Trigonal CdHg3Zn2Se6 from first principles

CdHg3Zn2Se6 was built from CdHg3Zn2Te6 (P3m1; itself made from ZnTe by substitution) by replacing Te by Se.

r2SCAN: meta-GGA DFT (VASP), gave the structure
HSE06: hybrid DFT (VASP), at the r2SCAN geometry
PBEsol: plane-wave DFT (VASP), relaxed for itself

Computing times, on virtual CPUs of a shared Intel Xeon server
Method | k-points | One run
r2SCAN (VASP) | 7×7×1 | not given
r2SCAN (GPAW) | 7×7×1 | 12 min on 8 CPUs
PBEsol (VASP) | 7×7×1 | not given
HSE06 (VASP) | 4×4×1 | not given
One run is the wall time to compute the 12-atom cell from scratch, at fixed geometry with those k-points, plus any analysis of its bands, orbitals and charges, which differs between methods.

Spin-orbit coupling is left out of the properties listed below, though the crystal holds Hg.

Method | Band gap (eV) | Formation energy (eV/atom) | Volume per atom (Å³)
r2SCAN | 0.08 | −0.492 | 27.18
HSE06 | 0.60 | n/a | n/a
PBEsol | 0.00 | −0.381 | 26.65

The r2SCAN gap is so narrow that the bands may be crossed or inverted.

At 0 K, the machine-learned potential SevenNet-l3i5 finds no imaginary vibration in a supercell of 48 atoms.

data_CdHg3Zn2Se6
_symmetry_space_group_name_H-M 'P3m1'
_symmetry_Int_Tables_number 156
_cell_length_a 4.231
_cell_length_b 4.231
_cell_length_c 21.035
_cell_angle_alpha 90
_cell_angle_beta 90
_cell_angle_gamma 120
loop_
_atom_site_label
_atom_site_fract_x
_atom_site_fract_y
_atom_site_fract_z
Zn1 0 0 0.8338
Zn2 0.3333 0.6667 0.3348
Cd1 0 0 0.495
Se1 0.3333 0.6667 0.867
Se2 0 0 0.717
Se3 0.3333 0.6667 0.5418
Se4 0 0 0.3687
Se5 0.3333 0.6667 0.2182
Se6 0 0 0.0432
Hg1 0.3333 0.6667 0.9936
Hg2 0.3333 0.6667 0.6678
Hg3 0 0 0.1692

Zn has 4 Se at 2.45 to 2.55 Å; Cd has 4 Se at 2.63 to 2.66 Å; Hg has 4 Se at 2.65 to 2.66 Å.